Relaxed structures: MnCoPtPd

A uniaxial stress strained MnCoPtPd along [100]. Positive strain is tensile. Indices refer to the conventional cell of the ordered crystal (Pmm2). The atoms and the rest of the lattice relaxed, so that the only stress is the imposed one.

MnCoPtPd (Pmm2), -0.5% uniaxial strain along [100], spin-polarized, relaxed in PBE (VASP):
{"group": "Pmm2", "cell": {"a": 2.737, "b": 3.711, "c": 5.483}, "sites": [["Co", "1a", 0, 0, 0.0052], ["Mn", "1a", 0, 0, 0.4972], ["Pd", "1d", 0.5, 0.5, 0.7536], ["Pt", "1d", 0.5, 0.5, 0.2441]]}

MnCoPtPd (Pmm2), -1% uniaxial strain along [100], spin-polarized, relaxed in PBE (VASP):
{"group": "Pmm2", "cell": {"a": 2.723, "b": 3.722, "c": 5.482}, "sites": [["Co", "1a", 0, 0, 0.0052], ["Mn", "1a", 0, 0, 0.4972], ["Pd", "1d", 0.5, 0.5, 0.7536], ["Pt", "1d", 0.5, 0.5, 0.2441]]}

MnCoPtPd (Pmm2), -1.5% uniaxial strain along [100], spin-polarized, relaxed in PBE (VASP):
{"group": "Pmm2", "cell": {"a": 2.709, "b": 3.732, "c": 5.481}, "sites": [["Co", "1a", 0, 0, 0.0052], ["Mn", "1a", 0, 0, 0.4972], ["Pd", "1d", 0.5, 0.5, 0.7535], ["Pt", "1d", 0.5, 0.5, 0.2441]]}

MnCoPtPd (Pmm2), -1.5% uniaxial strain along [100], other dimensions held, spin-polarized, relaxed in PBE (VASP):
{"group": "Pmm2", "cell": {"a": 2.709, "b": 3.7, "c": 5.485}, "sites": [["Co", "1a", 0, 0, 0.0049], ["Mn", "1a", 0, 0, 0.4973], ["Pd", "1d", 0.5, 0.5, 0.7536], ["Pt", "1d", 0.5, 0.5, 0.2441]]}
